Relaxed structures: WP2

In WP2, one W atom in 12 was replaced by V, Nb or Ta. All runs used one cell of 36 atoms, in which the atoms and the lattice relaxed.

WP2 (C2/m), relaxed in HISS:
{"group": "C2/m", "cell": {"a": 8.415, "b": 3.147, "c": 7.444, "beta": 119.51}, "sites": [["P", "4i", 0.0993, 0.5, 0.8998], ["P", "4i", 0.1369, 0, 0.5231], ["W", "4i", 0.1588, 0, 0.2073]]}

V substituting for W in WP2 (C2/m), 1 in 12, relaxed in r2SCAN:
36
Lattice="-0.6018 4.7795 -6.4923 -0.6018 -4.7795 -6.4923 -8.4842 0 -0.0195" pbc="T T T"
P -6.684 0 -12.339
V -9.098 0 -11.669
P -8.363 -1.553 -9.951
P -8.363 1.553 -9.951
P -4.094 0 -9.912
P -6.196 -1.592 -9.585
P -1.91 0 -9.617
P -6.196 1.592 -9.585
W -5.436 -3.186 -7.841
W -1.192 -1.593 -7.835
W -5.432 0 -7.844
W -1.192 1.593 -7.835
W -5.436 3.186 -7.841
P -7.876 0 -7.153
P -7.879 -3.193 -7.124
P -3.632 -1.596 -7.143
P -3.632 1.596 -7.143
P -7.879 3.193 -7.124
P -6.052 -1.592 -5.86
P -1.814 0 -5.861
P -6.052 1.592 -5.86
P -1.793 -3.206 -5.846
P -1.793 3.206 -5.846
W -4.255 -3.187 -5.163
W -8.494 -1.588 -5.175
W -4.252 0 -5.159
W -8.494 1.588 -5.175
W -4.255 3.187 -5.163
P -3.501 -1.596 -3.419
P -7.746 0 -3.424
P -3.501 1.596 -3.419
P -1.334 -1.593 -3.078
P -5.584 0 -3.088
P -1.334 1.593 -3.078
W -0.595 0 -1.322
P -3.04 0 -0.646

V substituting for W in WP2 (C2/m), 1 in 12, relaxed in PBEsol:
36
Lattice="-0.6007 4.7105 -6.4778 -0.6007 -4.7105 -6.4778 -8.4605 0 -0.0201" pbc="T T T"
P -6.686 0 -12.296
V -9.077 0 -11.647
P -8.345 -1.525 -9.93
P -4.086 0 -9.885
P -8.345 1.525 -9.93
P -6.177 -1.57 -9.568
P -1.902 0 -9.604
P -6.177 1.57 -9.568
W -5.422 -3.141 -7.821
W -1.187 -1.57 -7.816
W -5.415 0 -7.824
W -1.187 1.57 -7.816
W -5.422 3.141 -7.821
P -7.84 0 -7.152
P -7.845 -3.151 -7.119
P -3.607 -1.574 -7.139
P -3.607 1.574 -7.139
P -7.845 3.151 -7.119
P -1.8 -3.166 -5.816
P -6.049 -1.569 -5.835
P -1.822 0 -5.836
P -6.049 1.569 -5.835
P -1.8 3.166 -5.816
W -4.244 -3.142 -5.153
W -8.473 -1.567 -5.166
W -4.241 0 -5.151
W -8.473 1.567 -5.166
W -4.244 3.142 -5.153
P -3.495 -1.574 -3.407
P -7.727 0 -3.413
P -3.495 1.574 -3.407
P -1.327 -1.57 -3.076
P -5.565 0 -3.087
P -1.327 1.57 -3.076
W -0.591 0 -1.318
P -3.017 0 -0.656

V substituting for W in WP2 (C2/m), 1 in 12, relaxed in HSE06:
36
Lattice="-0.5869 4.7281 -6.4723 -0.5869 -4.7281 -6.4723 -8.4482 0 -0.0033" pbc="T T T"
P -6.639 0 -12.273
V -9.037 0 -11.612
P -8.308 -1.531 -9.901
P -4.057 0 -9.865
P -8.308 1.531 -9.901
P -6.153 -1.575 -9.555
P -1.887 0 -9.599
P -6.153 1.575 -9.555
W -5.403 -3.152 -7.81
W -1.176 -1.575 -7.815
W -5.396 0 -7.813
W -1.176 1.575 -7.815
W -5.403 3.152 -7.81
P -7.831 -3.162 -7.097
P -3.599 -1.581 -7.13
P -7.826 0 -7.132
P -3.599 1.581 -7.13
P -7.831 3.162 -7.097
P -1.773 -3.182 -5.808
P -6.018 -1.575 -5.817
P -1.797 0 -5.83
P -6.018 1.575 -5.817
P -1.773 3.182 -5.808
W -4.223 -3.154 -5.136
W -8.445 -1.572 -5.143
W -4.221 0 -5.133
W -8.445 1.572 -5.143
W -4.223 3.154 -5.136
P -3.479 -1.579 -3.393
P -7.705 0 -3.392
P -3.479 1.579 -3.393
P -1.323 -1.576 -3.077
P -5.556 0 -3.078
P -1.323 1.576 -3.077
W -0.594 0 -1.321
P -3.023 0 -0.653

V substituting for W in WP2 (C2/m), 1 in 12, relaxed in HISS:
36
Lattice="-0.5813 4.718 -6.445 -0.5813 -4.718 -6.445 -8.4106 0 0.0006" pbc="T T T"
P -6.598 0 -12.22
V -8.99 0 -11.558
P -8.264 -1.526 -9.854
P -8.264 1.526 -9.854
P -4.031 0 -9.819
P -1.876 0 -9.562
P -6.125 -1.571 -9.515
P -6.125 1.571 -9.515
W -5.376 -3.145 -7.775
W -1.168 -1.571 -7.783
W -5.37 0 -7.777
W -1.168 1.571 -7.783
W -5.376 3.145 -7.775
P -7.798 -3.153 -7.057
P -3.584 -1.578 -7.095
P -7.794 0 -7.098
P -3.584 1.578 -7.095
P -7.798 3.153 -7.057
P -1.756 -3.176 -5.786
P -5.983 -1.572 -5.792
P -1.781 0 -5.808
P -5.983 1.572 -5.792
P -1.756 3.176 -5.786
W -4.201 -3.147 -5.112
W -8.403 -1.567 -5.118
W -4.198 0 -5.109
W -8.403 1.567 -5.118
W -4.201 3.147 -5.112
P -3.459 -1.575 -3.374
P -7.667 0 -3.372
P -3.459 1.575 -3.374
P -1.319 -1.573 -3.066
P -5.533 0 -3.065
P -1.319 1.573 -3.066
W -0.594 0 -1.314
P -3.016 0 -0.648

Nb substituting for W in WP2 (C2/m), 1 in 12, relaxed in r2SCAN:
36
Lattice="-0.6021 4.8035 -6.5217 -0.6021 -4.8035 -6.5217 -8.5139 0 -0.0171" pbc="T T T"
P -6.636 0 -12.393
Nb -9.116 0 -11.738
P -4.119 0 -9.958
P -8.371 -1.624 -9.95
P -8.371 1.624 -9.95
P -6.202 -1.608 -9.626
P -1.955 0 -9.595
P -6.202 1.608 -9.626
W -5.44 -3.196 -7.879
W -1.197 -1.608 -7.859
W -5.461 0 -7.881
W -1.197 1.608 -7.859
W -5.44 3.196 -7.879
P -7.894 -3.184 -7.18
P -3.655 -1.597 -7.17
P -7.912 0 -7.181
P -3.655 1.597 -7.17
P -7.894 3.184 -7.18
P -1.831 -3.176 -5.904
P -6.072 -1.599 -5.892
P -1.817 0 -5.868
P -6.072 1.599 -5.892
P -1.831 3.176 -5.904
W -4.267 -3.19 -5.187
W -8.526 -1.587 -5.19
W -4.268 0 -5.182
W -8.526 1.587 -5.19
W -4.267 3.19 -5.187
P -3.514 -1.603 -3.434
P -7.771 0 -3.438
P -3.514 1.603 -3.434
P -1.341 -1.599 -3.093
P -5.599 0 -3.095
P -1.341 1.599 -3.093
W -0.609 0 -1.355
P -3.045 0 -0.679

Nb substituting for W in WP2 (C2/m), 1 in 12, relaxed in PBEsol:
36
Lattice="-0.6007 4.7312 -6.51 -0.6007 -4.7312 -6.51 -8.4897 0 -0.0174" pbc="T T T"
P -6.637 0 -12.368
Nb -9.095 0 -11.714
P -8.354 -1.596 -9.929
P -4.113 0 -9.934
P -8.354 1.596 -9.929
P -6.183 -1.584 -9.613
P -1.945 0 -9.583
P -6.183 1.584 -9.613
W -5.424 -3.151 -7.862
W -5.446 0 -7.864
W -5.424 3.151 -7.862
W -1.194 -1.584 -7.842
W -1.194 1.584 -7.842
P -7.86 -3.144 -7.181
P -3.631 -1.573 -7.17
P -7.876 0 -7.183
P -3.631 1.573 -7.17
P -7.86 3.144 -7.181
P -1.838 -3.136 -5.876
P -6.07 -1.576 -5.87
P -6.07 1.576 -5.87
P -1.838 3.136 -5.876
P -1.827 0 -5.848
W -4.256 -3.144 -5.178
W -8.502 -1.564 -5.184
W -4.257 0 -5.178
W -8.502 1.564 -5.184
W -4.256 3.144 -5.178
P -3.506 -1.579 -3.425
P -7.749 0 -3.429
P -3.506 1.579 -3.425
P -1.333 -1.574 -3.093
P -5.576 0 -3.097
P -1.333 1.574 -3.093
W -0.599 0 -1.353
P -3.018 0 -0.679

Nb substituting for W in WP2 (C2/m), 1 in 12, relaxed in HSE06:
36
Lattice="-0.5863 4.7524 -6.5033 -0.5863 -4.7524 -6.5033 -8.4798 0 0.0005" pbc="T T T"
P -6.585 0 -12.323
Nb -9.049 0 -11.694
P -8.316 -1.603 -9.9
P -4.077 0 -9.917
P -8.316 1.603 -9.9
P -6.159 -1.59 -9.599
P -1.923 0 -9.581
P -6.159 1.59 -9.599
W -5.427 0 -7.853
W -5.405 -3.158 -7.849
W -1.178 -1.591 -7.84
W -1.178 1.591 -7.84
W -5.405 3.158 -7.849
P -3.621 -1.579 -7.156
P -7.862 0 -7.161
P -3.621 1.579 -7.156
P -7.842 -3.142 -7.149
P -7.842 3.142 -7.149
P -1.816 -3.135 -5.876
P -6.04 -1.582 -5.854
P -6.04 1.582 -5.854
P -1.816 3.135 -5.876
P -1.801 0 -5.835
W -4.235 -3.154 -5.161
W -8.479 -1.571 -5.155
W -4.235 0 -5.158
W -8.479 1.571 -5.155
W -4.235 3.154 -5.161
P -3.492 -1.585 -3.406
P -7.735 0 -3.401
P -3.492 1.585 -3.406
P -1.332 -1.581 -3.09
P -5.572 0 -3.081
P -1.332 1.581 -3.09
W -0.612 0 -1.343
P -3.034 0 -0.694

Nb substituting for W in WP2 (C2/m), 1 in 12, relaxed in HISS:
36
Lattice="-0.5823 4.752 -6.4686 -0.5823 -4.752 -6.4686 -8.4443 0 0.0025" pbc="T T T"
P -6.544 0 -12.251
Nb -9.001 0 -11.642
P -4.049 0 -9.865
P -8.274 -1.603 -9.846
P -8.274 1.603 -9.846
P -6.133 -1.588 -9.55
P -6.133 1.588 -9.55
P -1.91 0 -9.535
W -5.381 -3.153 -7.806
W -1.17 -1.589 -7.801
W -5.403 0 -7.812
W -1.17 1.589 -7.801
W -5.381 3.153 -7.806
P -7.808 -3.125 -7.099
P -3.609 -1.576 -7.111
P -7.831 0 -7.115
P -3.609 1.576 -7.111
P -7.808 3.125 -7.099
P -1.805 -3.12 -5.857
P -1.805 3.12 -5.857
P -6.007 -1.581 -5.826
P -1.787 0 -5.806
P -6.007 1.581 -5.826
W -4.215 -3.153 -5.134
W -8.443 -1.573 -5.123
W -4.216 0 -5.124
W -8.443 1.573 -5.123
W -4.215 3.153 -5.134
P -3.475 -1.586 -3.384
P -7.707 0 -3.378
P -3.475 1.586 -3.384
P -1.331 -1.584 -3.072
P -5.558 0 -3.059
P -1.331 1.584 -3.072
W -0.62 0 -1.324
P -3.035 0 -0.699

Ta substituting for W in WP2 (C2/m), 1 in 12, relaxed in r2SCAN:
36
Lattice="-0.602 4.8044 -6.5182 -0.602 -4.8044 -6.5182 -8.5132 0 -0.017" pbc="T T T"
P -6.637 0 -12.38
Ta -9.113 0 -11.736
P -4.118 0 -9.952
P -8.368 -1.621 -9.948
P -8.368 1.621 -9.948
P -6.2 -1.609 -9.621
P -1.955 0 -9.596
P -6.2 1.609 -9.621
W -5.439 -3.197 -7.874
W -1.196 -1.609 -7.855
W -5.46 0 -7.878
W -1.196 1.609 -7.855
W -5.439 3.197 -7.874
P -7.892 -3.183 -7.173
P -3.656 -1.595 -7.169
P -7.911 0 -7.176
P -3.656 1.595 -7.169
P -7.892 3.183 -7.173
P -1.83 -3.177 -5.897
P -6.071 -1.598 -5.888
P -1.817 0 -5.866
P -6.071 1.598 -5.888
P -1.83 3.177 -5.897
W -4.267 -3.191 -5.183
W -8.525 -1.587 -5.186
W -4.268 0 -5.179
W -8.525 1.587 -5.186
W -4.267 3.191 -5.183
P -3.514 -1.603 -3.432
P -7.77 0 -3.436
P -3.514 1.603 -3.432
P -1.342 -1.599 -3.092
P -5.599 0 -3.092
P -1.342 1.599 -3.092
W -0.61 0 -1.355
P -3.045 0 -0.682

Ta substituting for W in WP2 (C2/m), 1 in 12, relaxed in PBEsol:
36
Lattice="-0.6005 4.7318 -6.5086 -0.6005 -4.7318 -6.5086 -8.4898 0 -0.0172" pbc="T T T"
P -6.637 0 -12.36
Ta -9.093 0 -11.714
P -8.351 -1.594 -9.928
P -4.113 0 -9.931
P -8.351 1.594 -9.928
P -6.181 -1.585 -9.611
P -1.947 0 -9.584
P -6.181 1.585 -9.611
W -5.424 -3.152 -7.859
W -5.446 0 -7.863
W -5.424 3.152 -7.859
W -1.193 -1.585 -7.84
W -1.193 1.585 -7.84
P -7.859 -3.143 -7.179
P -3.632 -1.572 -7.169
P -7.876 0 -7.18
P -3.632 1.572 -7.169
P -7.859 3.143 -7.179
P -1.839 -3.136 -5.873
P -6.069 -1.575 -5.868
P -6.069 1.575 -5.868
P -1.839 3.136 -5.873
P -1.827 0 -5.846
W -4.256 -3.145 -5.176
W -8.503 -1.564 -5.182
W -4.257 0 -5.176
W -8.503 1.564 -5.182
W -4.256 3.145 -5.176
P -3.506 -1.579 -3.423
P -7.749 0 -3.428
P -3.506 1.579 -3.423
P -1.334 -1.574 -3.093
P -5.577 0 -3.096
P -1.334 1.574 -3.093
W -0.599 0 -1.355
P -3.018 0 -0.682

Ta substituting for W in WP2 (C2/m), 1 in 12, relaxed in HSE06:
36
Lattice="-0.586 4.7553 -6.5009 -0.586 -4.7553 -6.5009 -8.4808 0 0.0009" pbc="T T T"
P -6.584 0 -12.315
Ta -9.048 0 -11.693
P -8.313 -1.604 -9.896
P -4.078 0 -9.913
P -8.313 1.604 -9.896
P -6.158 -1.591 -9.595
P -1.926 0 -9.579
P -6.158 1.591 -9.595
W -5.405 -3.159 -7.845
W -1.177 -1.592 -7.837
W -5.427 0 -7.85
W -1.177 1.592 -7.837
W -5.405 3.159 -7.845
P -3.623 -1.577 -7.154
P -7.863 0 -7.154
P -3.623 1.577 -7.154
P -7.84 -3.14 -7.145
P -7.84 3.14 -7.145
P -1.818 -3.133 -5.873
P -6.04 -1.581 -5.851
P -6.04 1.581 -5.851
P -1.818 3.133 -5.873
P -1.802 0 -5.834
W -4.237 -3.156 -5.159
W -8.48 -1.571 -5.151
W -4.236 0 -5.155
W -8.48 1.571 -5.151
W -4.237 3.156 -5.159
P -3.492 -1.587 -3.405
P -7.736 0 -3.399
P -3.492 1.587 -3.405
P -1.333 -1.581 -3.089
P -5.573 0 -3.078
P -1.333 1.581 -3.089
W -0.614 0 -1.343
P -3.035 0 -0.7

Ta substituting for W in WP2 (C2/m), 1 in 12, relaxed in HISS:
36
Lattice="-0.582 4.7554 -6.4644 -0.582 -4.7554 -6.4644 -8.4462 0 0.0031" pbc="T T T"
P -6.543 0 -12.238
Ta -9 0 -11.638
P -4.051 0 -9.859
P -8.272 -1.603 -9.84
P -8.272 1.603 -9.84
P -6.132 -1.59 -9.544
P -1.915 0 -9.532
P -6.132 1.59 -9.544
W -5.382 -3.154 -7.8
W -1.169 -1.591 -7.796
W -5.403 0 -7.807
W -1.169 1.591 -7.796
W -5.382 3.154 -7.8
P -7.806 -3.122 -7.091
P -3.611 -1.574 -7.108
P -7.832 0 -7.107
P -3.611 1.574 -7.108
P -7.806 3.122 -7.091
P -1.806 -3.118 -5.852
P -1.806 3.118 -5.852
P -6.008 -1.58 -5.822
P -1.787 0 -5.804
P -6.008 1.58 -5.822
W -4.217 -3.154 -5.13
W -8.445 -1.572 -5.118
W -4.216 0 -5.12
W -8.445 1.572 -5.118
W -4.217 3.154 -5.13
P -3.476 -1.587 -3.381
P -7.708 0 -3.373
P -3.476 1.587 -3.381
P -1.332 -1.584 -3.069
P -5.559 0 -3.055
P -1.332 1.584 -3.069
W -0.623 0 -1.322
P -3.036 0 -0.704
